Relaxed structures: SnPt2S2Se4

In SnPt2S2Se4, one Se atom in 12 (next to 3 Pt) was replaced by N, Cl or As. All runs used one cell of 27 atoms, in which the atoms and the lattice relaxed.

N substituting for Se (next to 3 Pt) in SnPt2S2Se4 (C2/m), 1 in 12, relaxed in r2SCAN+rVV10:
27
Lattice="-1.7989 0 8.1624 6.4583 5.5156 0.0882 -6.4583 5.5156 -0.0882" pbc="T T T"
Se -4.034 3.705 1.189
Se 2.4 5.516 1.204
Se -4.034 7.326 1.189
S -0.547 3.676 1.691
S -0.547 7.355 1.691
S 5.972 5.516 1.771
Pt 1.601 3.676 2.728
Pt 1.601 7.355 2.728
Pt -4.831 5.516 2.765
Se -2.706 1.9 3.862
Se -2.706 9.131 3.862
N -3.245 5.516 4.151
Se 0.864 1.863 4.3
Se 0.927 5.516 4.282
Se 0.864 9.168 4.3
Pt -3.429 3.783 5.384
Pt -3.429 7.249 5.384
Pt 3.115 5.516 5.492
S -7.634 5.516 6.315
S -1.24 3.74 6.379
S -1.24 7.292 6.379
Se 2.363 3.652 6.989
Se -4.201 5.516 6.999
Se 2.363 7.379 6.989
Sn -1.726 1.849 8.132
Sn -1.778 5.516 8.149
Sn -1.726 9.182 8.132

N substituting for Se (next to 3 Pt) in SnPt2S2Se4 (C2/m), 1 in 12, relaxed in rVV10:
27
Lattice="-1.5565 0 8.2368 6.3111 5.6717 0.2484 -6.3111 5.6717 -0.2484" pbc="T T T"
Se -3.847 3.808 1.081
Se -3.847 7.535 1.081
Se 2.444 5.672 1.253
S -0.538 3.79 1.742
S -0.538 7.554 1.742
S 5.83 5.672 1.988
Pt -4.64 5.672 2.689
Pt 1.637 3.781 2.803
Pt 1.637 7.563 2.803
Se -2.49 1.951 3.828
Se -2.49 9.393 3.828
N -3.011 5.672 4.1
Se 0.896 1.911 4.407
Se 0.944 5.672 4.385
Se 0.896 9.432 4.407
Pt -3.217 3.894 5.375
Pt -3.217 7.45 5.375
Pt 3.169 5.672 5.651
S -7.264 5.672 6.189
S -1.006 3.848 6.404
S -1.006 7.496 6.404
Se -3.991 5.672 7.013
Se 2.413 3.752 7.171
Se 2.413 7.591 7.171
Sn -1.496 1.902 8.218
Sn -1.531 5.672 8.223
Sn -1.496 9.441 8.218

Cl substituting for Se (next to 3 Pt) in SnPt2S2Se4 (C2/m), 1 in 12, relaxed in r2SCAN+rVV10:
27
Lattice="-1.8041 0 8.2695 6.4524 5.5723 0.0881 -6.4524 5.5723 -0.0881" pbc="T T T"
Sn 0.02 1.868 0.006
Sn 0.02 9.277 0.006
Se -4.075 3.719 1.163
Se 2.377 5.572 1.23
Se -4.075 7.425 1.163
S -0.558 3.71 1.713
S -0.558 7.435 1.713
S 5.95 5.572 1.863
Pt -4.854 5.572 2.67
Pt 1.591 3.711 2.76
Pt 1.591 7.433 2.76
Cl -2.703 5.572 3.851
Se -2.727 1.841 3.953
Se -2.727 9.304 3.953
Se 0.918 1.867 4.329
Se 0.906 5.572 4.308
Se 0.918 9.278 4.329
Pt -3.407 3.666 5.533
Pt -3.407 7.478 5.533
Pt 3.041 5.572 5.606
S -1.26 3.701 6.542
S -7.711 5.572 6.472
S -1.26 7.443 6.542
Se -4.176 5.572 7
Se 2.268 3.733 7.124
Se 2.268 7.412 7.124
Sn -1.822 5.572 8.259

Cl substituting for Se (next to 3 Pt) in SnPt2S2Se4 (C2/m), 1 in 12, relaxed in rVV10:
27
Lattice="-1.5497 0 8.3276 6.316 5.7354 0.2574 -6.316 5.7354 -0.2574" pbc="T T T"
Sn 0.027 1.923 0.004
Sn 0.027 9.547 0.004
Se -3.89 3.831 1.047
Se -3.89 7.64 1.047
Se 2.435 5.735 1.27
S -0.536 3.812 1.757
S -0.536 7.658 1.757
S 5.816 5.735 2.079
Pt -4.686 5.735 2.577
Pt 1.638 3.815 2.835
Pt 1.638 7.656 2.835
Cl -2.503 5.735 3.805
Se -2.511 1.902 3.908
Se -2.511 9.569 3.908
Se 0.952 1.923 4.436
Se 0.947 5.735 4.413
Se 0.952 9.548 4.436
Pt -3.201 3.771 5.521
Pt -3.201 7.7 5.521
Pt 3.12 5.735 5.757
S -7.326 5.735 6.306
S -1.023 3.81 6.549
S -1.023 7.661 6.549
Se -3.97 5.735 7.008
Se 2.34 3.846 7.306
Se 2.34 7.625 7.306
Sn -1.57 5.735 8.318

As substituting for Se (next to 3 Pt) in SnPt2S2Se4 (C2/m), 1 in 12, relaxed in r2SCAN+rVV10:
27
Lattice="-1.5711 0 8.1849 6.2637 5.6103 0.2287 -6.2637 5.6103 -0.2287" pbc="T T T"
Sn -0.04 1.854 0.016
Sn -0.04 9.366 0.016
Se -3.918 3.73 1.029
Se -3.918 7.491 1.029
Se 2.351 5.61 1.278
S -0.554 3.753 1.737
S -0.554 7.468 1.737
S 5.672 5.61 1.943
Pt -4.622 5.61 2.535
Pt 1.599 3.742 2.784
Pt 1.599 7.479 2.784
Se -2.521 1.858 3.845
Se -2.521 9.363 3.845
As -2.526 5.61 3.854
Se 1.001 1.845 4.329
Se 0.935 5.61 4.335
Se 1.001 9.376 4.329
Pt -3.138 3.734 5.385
Pt -3.138 7.486 5.385
Pt 3.076 5.61 5.642
S -7.305 5.61 6.235
S -1.016 3.721 6.47
S -1.016 7.499 6.47
Se -3.889 5.61 6.861
Se 2.308 3.774 7.18
Se 2.308 7.447 7.18
Sn -1.557 5.61 8.172

As substituting for Se (next to 3 Pt) in SnPt2S2Se4 (C2/m), 1 in 12, relaxed in rVV10:
27
Lattice="-1.4116 0 8.2963 6.2024 5.758 0.3421 -6.2024 5.758 -0.3421" pbc="T T T"
Sn -0.04 1.903 0.015
Sn -0.04 9.613 0.015
Se -3.815 3.831 0.969
Se -3.815 7.685 0.969
Se 2.398 5.758 1.328
S -0.549 3.855 1.788
S -0.549 7.661 1.788
S 5.613 5.758 2.104
Pt -4.531 5.758 2.501
Pt 1.631 3.839 2.86
Pt 1.631 7.677 2.86
Se -2.386 1.911 3.848
As -2.383 5.758 3.848
Se -2.386 9.605 3.848
Se 1.023 1.893 4.442
Se 0.961 5.758 4.442
Se 1.023 9.623 4.442
Pt -3.012 3.837 5.42
Pt -3.012 7.679 5.42
Pt 3.145 5.758 5.791
S -7.084 5.758 6.184
S -0.863 3.823 6.529
S -0.863 7.693 6.529
Se -3.775 5.758 6.923
Se 2.363 3.874 7.353
Se 2.363 7.642 7.353
Sn -1.396 5.758 8.283
